Magnetic moments of Ta6Co6Ni (R-3m)

The starting structure is that of Nb6Ni7 (R-3m), with the Ni on one of its sites replaced by Co, and Nb replaced by Ta.

Method
VASP relaxed the atoms and the lattice in PBE, with PBE PAW potentials (Co, Ni_pv, Ta_pv), a 520 eV cutoff, Gaussian smearing of 0.1 eV and 6×6×6 k-points along the computed cell's own vectors. The spins are collinear and spin–orbit coupling is left out, so no moment has an orbital part. An atom's moment is the part within a sphere round it, so the atoms' moments needn't add up to the cell's.

Computing times, on virtual CPUs of a shared server
Method | k-points | Work | Runs | Total CPU time
PBE (VASP) | 6×6×6 | 1 cell of 13 atoms, relaxed | 7 | 20 h
A total includes any relaxation, mostly from another method's geometry, and further runs for band edges, spin states, other properties or references, whose cells and meshes can differ.

The PBE formation energy is against the pure elements, each relaxed by the same method, and has no fitted corrections. In a test on known compounds, such values lay typically 0.05 eV per atom from measured enthalpies, and over 0.18 in one case of ten. It doesn't show whether the crystal is stable against other compounds.

Structure
The crystal is trigonal, R-3m (No. 166, hexagonal axes), with a = 4.878 Å, c = 25.999 Å. These and the sites are of the conventional cell, and the computed one has 13 atoms.

Element | Site | Position | Spin moment in PBE (μB)
Co | 18h | 0.3299, 0.1649, 0.0764 | 0.00
Ni | 3a | 0, 0, 0 | 0.00
Ta | 6c | 0, 0, 0.1649 | 0.00
Ta | 6c | 0, 0, 0.3421 | 0.00
Ta | 6c | 0, 0, 0.4489 | 0.00

Results
Net spin moment of the 13-atom cell: PBE gives 0.00 μB
Formation energy: PBE gives −0.254 eV/atom
Volume: PBE gives 13.74 Å³ per atom

In PBE the state given has no atom with a moment of 0.1 μB or more, and no gap or one of under 0.1 eV. Its spins started with sizes of 2.5 μB on Co and 1.5 μB on Ni. The crystal was first relaxed from a start with parallel spins, and two other patterns of signs were then tried at that geometry. Both ended with much the same moments as the first. An order that wasn't tried may lie lower. The relaxation kept the symmetry of the atoms and their starting spins. Any distortions of under 0.02 Å were then averaged out.